Relaxed structures: Hf2ZrTaSe8

A uniaxial stress strained a sheet of Hf2ZrTaSe8 in its plane, at right angles to a shortest lattice vector. Positive strain is tensile. The atoms and the rest of the lattice relaxed, so that the only stress is the imposed one.

A sheet of Hf2ZrTaSe8, relaxed in PBEsol (VASP):
12
Lattice="0 3.6351 0 -12.6138 0 0 0 0 16.2611" pbc="T T F"
Se -7.289 0 6.55
Se -1.095 0 6.513
Se -10.465 1.818 6.516
Se -4.269 1.818 6.534
Hf -9.437 0 8.126
Hf -3.176 0 8.135
Ta -6.307 1.818 8.131
Zr 0 1.818 8.131
Se -11.518 0 9.748
Se -5.325 0 9.711
Se -8.345 1.818 9.727
Se -2.149 1.818 9.745

A sheet of Hf2ZrTaSe8, -1% uniaxial strain in its plane, at right angles to a shortest lattice vector, relaxed in PBEsol (VASP):
12
Lattice="0 3.6423 0 -12.488 0 0 0 0 16.2611" pbc="T T F"
Se -7.21 0 6.544
Se -1.077 0 6.506
Se -10.355 1.821 6.508
Se -4.216 1.821 6.53
Hf -9.343 0 8.124
Hf -3.145 0 8.137
Ta -6.244 1.821 8.131
Zr 0 1.821 8.131
Se -5.278 0 9.717
Se -8.272 1.821 9.732
Se -11.411 0 9.755
Se -2.133 1.821 9.753

A sheet of Hf2ZrTaSe8, -0.5% uniaxial strain in its plane, at right angles to a shortest lattice vector, relaxed in PBEsol (VASP):
12
Lattice="0 3.6386 0 -12.551 0 0 0 0 16.2611" pbc="T T F"
Se -7.249 0 6.547
Se -1.086 0 6.51
Se -10.41 1.819 6.512
Se -4.243 1.819 6.532
Hf -9.39 0 8.125
Hf -3.161 0 8.136
Ta -6.276 1.819 8.131
Zr 0 1.819 8.131
Se -5.302 0 9.714
Se -8.308 1.819 9.729
Se -2.141 1.819 9.749
Se -11.465 0 9.751

A sheet of Hf2ZrTaSe8, +0.5% uniaxial strain in its plane, at right angles to a shortest lattice vector, relaxed in PBEsol (VASP):
12
Lattice="0 3.6316 0 -12.6772 0 0 0 0 16.2611" pbc="T T F"
Se -1.105 0 6.516
Se -10.52 1.816 6.52
Se -4.296 1.816 6.537
Se -7.328 0 6.553
Hf -9.485 0 8.127
Hf -3.192 0 8.134
Ta -6.339 1.816 8.131
Zr 0 1.816 8.131
Se -11.573 0 9.745
Se -5.349 0 9.708
Se -8.382 1.816 9.724
Se -2.158 1.816 9.741

A sheet of Hf2ZrTaSe8, +1% uniaxial strain in its plane, at right angles to a shortest lattice vector, relaxed in PBEsol (VASP):
12
Lattice="0 3.6283 0 -12.7402 0 0 0 0 16.2611" pbc="T T F"
Se -1.114 0 6.519
Se -10.574 1.814 6.524
Se -4.322 1.814 6.54
Se -7.367 0 6.556
Hf -9.532 0 8.128
Hf -3.208 0 8.133
Ta -6.37 1.814 8.131
Zr 0 1.814 8.131
Se -11.627 0 9.742
Se -5.373 0 9.705
Se -8.418 1.814 9.721
Se -2.166 1.814 9.737

A sheet of Hf2ZrTaSe8, +1% uniaxial strain in its plane, at right angles to a shortest lattice vector, other dimensions held, relaxed in PBEsol (VASP):
12
Lattice="0 3.6351 0 -12.7402 0 0 0 0 16.2611" pbc="T T F"
Se -1.113 0 6.521
Se -10.573 1.818 6.526
Se -4.321 1.818 6.541
Se -7.366 0 6.557
Hf -9.532 0 8.128
Hf -3.208 0 8.134
Ta -6.37 1.818 8.131
Zr 0 1.818 8.131
Se -11.628 0 9.74
Se -5.374 0 9.704
Se -8.42 1.818 9.72
Se -2.167 1.818 9.736
